Relaxed structures: RbH

One point defect at a time was put into strained RbH: Rb vacancy; H interstitial; Rb interstitial. The perfect cell has 32 atoms. Its lattice was held, and the atoms relaxed.

RbH (I4/mmm), under -2% of biaxial strain in the (001) plane, relaxed in PBEsol (GPAW):
{"group": "I4/mmm", "cell": {"a": 4.093, "c": 5.944}, "sites": [["H", "2b", 0, 0, 0.5], ["Rb", "2a", 0, 0, 0]]}

A neutral Rb vacancy in RbH (I4/mmm), under -2% of biaxial strain in the (001) plane, 32-atom cell, spin-polarized, relaxed in PBEsol (GPAW):
{"group": "I4/mmm", "cell": {"a": 11.577, "c": 11.887}, "sites": [["H", "4d", 0, 0.5, 0.25], ["H", "4e", 0, 0, 0.2689], ["H", "8f", 0.25, 0.25, 0.25], ["H", "8i", 0, 0.2646, 0], ["H", "8j", 0, 0.2505, 0.5], ["Rb", "2b", 0, 0, 0.5], ["Rb", "4c", 0, 0.5, 0], ["Rb", "8h", 0.2453, 0.2453, 0], ["Rb", "16n", 0, 0.2454, 0.245]]}

A neutral H interstitial in RbH (I4/mmm), under -2% of biaxial strain in the (001) plane, 32-atom cell, spin-polarized, relaxed in PBEsol (GPAW):
33
Lattice="-8.1861 0 -5.9437 -8.1861 0 5.9437 0 8.1861 -5.9437" pbc="T T T"
H -10.242 6.13 -5.957
H -6.129 6.13 -5.957
H -10.242 2.057 -5.93
H -6.13 2.055 -5.931
Rb -8.186 4.092 -5.944
Rb -4.093 4.093 -5.944
H -14.316 6.131 -5.931
H -2.056 6.129 -5.93
Rb -8.186 0 -5.639
H -8.187 0 -2.97
Rb -10.265 2.079 -2.971
Rb -6.107 2.079 -2.972
H -12.28 4.093 -2.972
H -8.186 4.109 -2.972
H -4.094 4.093 -2.972
Rb -14.293 6.107 -2.972
Rb -2.079 6.107 -2.971
Rb -10.209 6.164 -2.973
Rb -6.165 6.165 -2.973
Rb -8.185 0 -0.301
Rb -12.279 0 0
Rb -4.091 0 -0.001
H -10.242 2.057 -0.013
H -6.129 2.056 -0.013
Rb -8.186 4.094 -0.001
Rb -4.093 4.093 0
H -8.187 0 2.513
H -12.265 0 2.971
H -4.108 0 2.971
Rb -10.209 2.022 2.971
Rb -6.165 2.022 2.971
H -8.186 4.077 2.971
H -8.185 0 3.433

A neutral Rb interstitial in RbH (I4/mmm), under -2% of biaxial strain in the (001) plane, 32-atom cell, spin-polarized, relaxed in PBEsol (GPAW):
{"group": "I-42m", "cell": {"a": 11.577, "c": 11.887}, "sites": [["H", "8i", 0.1238, 0.1238, 0.1369], ["H", "8i", 0.1303, 0.1303, 0.6135], ["H", "16j", 0.1178, 0.3712, 0.3702], ["Rb", "2a", 0, 0, 0], ["Rb", "8i", 0.1204, 0.1204, 0.3785], ["Rb", "8i", 0.1527, 0.1527, 0.835], ["Rb", "16j", 0.1186, 0.3742, 0.1184]]}
